Relaxed structures: ZnO

Biaxial strain was applied to ZnO in the (001) plane. Positive strain is tensile. The atoms and the rest of the lattice relaxed, so that the only stress is the imposed one.

ZnO (Fm-3m), +1.5% biaxial strain in the (001) plane, relaxed in PBE (VASP):
{"group": "I4/mmm", "cell": {"a": 3.114, "c": 4.261}, "sites": [["O", "2b", 0, 0, 0.5], ["Zn", "2a", 0, 0, 0]]}

ZnO (Fm-3m), +3% biaxial strain in the (001) plane, relaxed in PBE (VASP):
{"group": "I4/mmm", "cell": {"a": 3.16, "c": 4.192}, "sites": [["O", "2b", 0, 0, 0.5], ["Zn", "2a", 0, 0, 0]]}

ZnO (Fm-3m), +4.5% biaxial strain in the (001) plane, relaxed in PBE (VASP):
{"group": "I4/mmm", "cell": {"a": 3.206, "c": 4.129}, "sites": [["O", "2b", 0, 0, 0.5], ["Zn", "2a", 0, 0, 0]]}

ZnO (Fm-3m), +4.5% biaxial strain in the (001) plane, other dimensions held, relaxed in PBE (VASP):
{"group": "I4/mmm", "cell": {"a": 3.206, "c": 4.338}, "sites": [["O", "2b", 0, 0, 0.5], ["Zn", "2a", 0, 0, 0]]}
